Relaxed structures: La2RuAgC

One point defect at a time was put into La2RuAgC: La-on-Ru antisite; La interstitial. The perfect cell has 30 atoms. Its lattice was held, and the atoms relaxed.

La2RuAgC (P4/mmm), relaxed in PBEsol:
{"group": "P4/mmm", "cell": {"a": 5.277, "c": 3.876}, "sites": [["Ag", "1c", 0.5, 0.5, 0], ["C", "1b", 0, 0, 0.5], ["La", "2e", 0, 0.5, 0.5], ["Ru", "1a", 0, 0, 0]]}

A neutral La-on-Ru antisite in La2RuAgC (P4/mmm), 30-atom cell, relaxed in r2SCAN:
{"group": "I4/mmm", "cell": {"a": 7.587, "c": 23.369}, "sites": [["Ag", "4c", 0, 0.5, 0], ["Ag", "8g", 0, 0.5, 0.1693], ["C", "4e", 0, 0, 0.0979], ["C", "4e", 0, 0, 0.2581], ["C", "4e", 0, 0, 0.4203], ["La", "2a", 0, 0, 0], ["La", "8f", 0.25, 0.25, 0.25], ["La", "16m", 0.2433, 0.2433, 0.4113], ["Ru", "2b", 0, 0, 0.5], ["Ru", "4e", 0, 0, 0.1778], ["Ru", "4e", 0, 0, 0.3375]]}

A neutral La-on-Ru antisite in La2RuAgC (P4/mmm), 30-atom cell, relaxed in PBEsol:
{"group": "I4/mmm", "cell": {"a": 7.463, "c": 23.258}, "sites": [["Ag", "4c", 0, 0.5, 0], ["Ag", "8g", 0, 0.5, 0.1692], ["C", "4e", 0, 0, 0.0972], ["C", "4e", 0, 0, 0.2578], ["C", "4e", 0, 0, 0.42], ["La", "2a", 0, 0, 0], ["La", "8f", 0.25, 0.25, 0.25], ["La", "16m", 0.244, 0.244, 0.4117], ["Ru", "2b", 0, 0, 0.5], ["Ru", "4e", 0, 0, 0.1773], ["Ru", "4e", 0, 0, 0.3373]]}

A neutral La interstitial in La2RuAgC (P4/mmm), 30-atom cell, relaxed in r2SCAN:
{"group": "Imm2", "cell": {"a": 7.587, "b": 23.369, "c": 7.587}, "sites": [["Ag", "4d", 0, 0.1043, 0.588], ["Ag", "4d", 0, 0.2456, 0.5208], ["Ag", "4d", 0, 0.4084, 0.4348], ["C", "2a", 0, 0, 0.9952], ["C", "2b", 0, 0.5, 0.9695], ["C", "4d", 0, 0.1665, 0.0112], ["C", "4d", 0, 0.3332, 0.0105], ["La", "2a", 0, 0, 0.373], ["La", "4c", 0.1906, 0.5, 0.6598], ["La", "4c", 0.2397, 0.5, 0.2247], ["La", "8e", 0.2439, 0.3205, 0.269], ["La", "8e", 0.2498, 0.1575, 0.2637], ["Ru", "4d", 0, 0.0835, 0.9994], ["Ru", "4d", 0, 0.2502, 0.0135], ["Ru", "4d", 0, 0.4165, 0.9957]]}

A neutral La interstitial in La2RuAgC (P4/mmm), 30-atom cell, relaxed in PBEsol:
{"group": "Imm2", "cell": {"a": 7.463, "b": 23.258, "c": 7.463}, "sites": [["Ag", "4d", 0, 0.1047, 0.5902], ["Ag", "4d", 0, 0.2449, 0.5234], ["Ag", "4d", 0, 0.4095, 0.4312], ["C", "2a", 0, 0, 0.9954], ["C", "2b", 0, 0.5, 0.9673], ["C", "4d", 0, 0.1665, 0.0105], ["C", "4d", 0, 0.3333, 0.0103], ["La", "2a", 0, 0, 0.3768], ["La", "4c", 0.1911, 0.5, 0.6606], ["La", "4c", 0.2415, 0.5, 0.2241], ["La", "8e", 0.2422, 0.3198, 0.2703], ["La", "8e", 0.2495, 0.1569, 0.2634], ["Ru", "4d", 0, 0.0836, 0.9954], ["Ru", "4d", 0, 0.2502, 0.0123], ["Ru", "4d", 0, 0.4164, 0.9974]]}
